Relaxed structures: CaV2O6

In CaV2O6, every Ca atom was replaced by Mg, Cd or Pb. Each began in the structure of CaV2O6, and the atoms and the lattice relaxed within its symmetry.

CaV2O6 (P-31m), unstable to distortion according to a learned potential, relaxed in r2SCAN (VASP):
{"group": "P-31m", "cell": {"a": 4.933, "c": 5.037}, "sites": [["Ca", "1a", 0, 0, 0], ["O", "6k", 0, 0.3785, 0.2925], ["V", "2d", "1/3", "2/3", 0.5]]}

MgV2O6 (P-31m), unstable to distortion according to a learned potential, relaxed in r2SCAN (VASP):
{"group": "P-31m", "cell": {"a": 4.838, "c": 4.483}, "sites": [["Mg", "1a", 0, 0, 0], ["O", "6k", 0, 0.356, 0.2725], ["V", "2d", "1/3", "2/3", 0.5]]}

MgV2O6 (P-31m), unstable to distortion according to a learned potential, relaxed in PBEsol (Quantum ESPRESSO):
{"group": "P-31m", "cell": {"a": 4.825, "c": 4.496}, "sites": [["Mg", "1a", 0, 0, 0], ["O", "6k", 0, 0.3564, 0.2729], ["V", "2d", "1/3", "2/3", 0.5]]}

CdV2O6 (P-31m), unstable to distortion according to a learned potential, relaxed in PBEsol (Quantum ESPRESSO):
{"group": "P-31m", "cell": {"a": 4.907, "c": 4.788}, "sites": [["Cd", "1a", 0, 0, 0], ["O", "6k", 0, 0.3722, 0.2842], ["V", "2d", "1/3", "2/3", 0.5]]}

PbV2O6 (P-31m), held on the lattice of CaV2O6, relaxed in r2SCAN (VASP):
{"group": "P-31m", "cell": {"a": 4.933, "c": 5.037}, "sites": [["O", "6k", 0, 0.3931, 0.2885], ["Pb", "1a", 0, 0, 0], ["V", "2d", "1/3", "2/3", 0.5]]}

PbV2O6 (P-31m), held on the lattice of CaV2O6, relaxed in PBEsol (Quantum ESPRESSO):
{"group": "P-31m", "cell": {"a": 4.908, "c": 5.012}, "sites": [["O", "6k", 0, 0.3907, 0.2875], ["Pb", "1a", 0, 0, 0], ["V", "2d", "1/3", "2/3", 0.5]]}
